Relaxed structures: Pt2Ni2GeSi

One point defect at a time was put into Pt2Ni2GeSi: Si vacancy; Ge-on-Ni antisite. The perfect cell has 24 atoms. Its lattice was held, and the atoms relaxed.

A neutral Si vacancy in Pt2Ni2GeSi (P4mm), 24-atom cell, relaxed in r2SCAN:
{"group": "I4mm", "cell": {"a": 7.186, "c": 12.187}, "sites": [["Ge", "8c", 0.2491, 0.2491, 0.6225], ["Ni", "8d", 0, 0.2467, 0.2516], ["Ni", "8d", 0, 0.2486, 0.7502], ["Pt", "2a", 0, 0, 0.0675], ["Pt", "2a", 0, 0, 0.5607], ["Pt", "4b", 0, 0.5, 0.0584], ["Pt", "8c", 0.2491, 0.2491, 0.4198], ["Si", "2a", 0, 0, 0.8727], ["Si", "4b", 0, 0.5, 0.366]]}

A neutral Si vacancy in Pt2Ni2GeSi (P4mm), 24-atom cell, relaxed in PBEsol:
{"group": "I4mm", "cell": {"a": 7.149, "c": 12.182}, "sites": [["Ge", "8c", 0.2488, 0.2488, 0.6223], ["Ni", "8d", 0, 0.2463, 0.2513], ["Ni", "8d", 0, 0.2486, 0.7504], ["Pt", "2a", 0, 0, 0.067], ["Pt", "2a", 0, 0, 0.5591], ["Pt", "4b", 0, 0.5, 0.0592], ["Pt", "8c", 0.2472, 0.2472, 0.4199], ["Si", "2a", 0, 0, 0.8729], ["Si", "4b", 0, 0.5, 0.3665]]}

A neutral Ge-on-Ni antisite in Pt2Ni2GeSi (P4mm), 24-atom cell, relaxed in r2SCAN:
{"group": "Imm2", "cell": {"a": 7.186, "b": 7.186, "c": 12.187}, "sites": [["Ge", "2b", 0, 0.5, 0.0107], ["Ge", "4d", 0, 0.2256, 0.8575], ["Ge", "4d", 0, 0.2366, 0.3755], ["Ni", "2a", 0, 0, 0.503], ["Ni", "2a", 0, 0, 0.9936], ["Ni", "2b", 0, 0.5, 0.4951], ["Ni", "8e", 0.236, 0.2685, 0.0001], ["Pt", "4c", 0.2247, 0.5, 0.3199], ["Pt", "4c", 0.2454, 0.5, 0.8077], ["Pt", "4d", 0, 0.2451, 0.1729], ["Pt", "4d", 0, 0.2774, 0.6639], ["Si", "4c", 0.2131, 0, 0.6361], ["Si", "4c", 0.2401, 0, 0.1121]]}

A neutral Ge-on-Ni antisite in Pt2Ni2GeSi (P4mm), 24-atom cell, relaxed in PBEsol:
{"group": "Imm2", "cell": {"a": 7.149, "b": 7.149, "c": 12.182}, "sites": [["Ge", "2b", 0, 0.5, 0.0039], ["Ge", "4d", 0, 0.2198, 0.8556], ["Ge", "4d", 0, 0.2323, 0.3761], ["Ni", "2a", 0, 0, 0.5072], ["Ni", "2a", 0, 0, 0.9946], ["Ni", "2b", 0, 0.5, 0.4954], ["Ni", "8e", 0.2357, 0.2676, 0.9995], ["Pt", "4c", 0.2205, 0.5, 0.3211], ["Pt", "4c", 0.2425, 0.5, 0.8083], ["Pt", "4d", 0, 0.2478, 0.1733], ["Pt", "4d", 0, 0.2782, 0.6632], ["Si", "4c", 0.2179, 0, 0.6372], ["Si", "4c", 0.2398, 0, 0.1127]]}
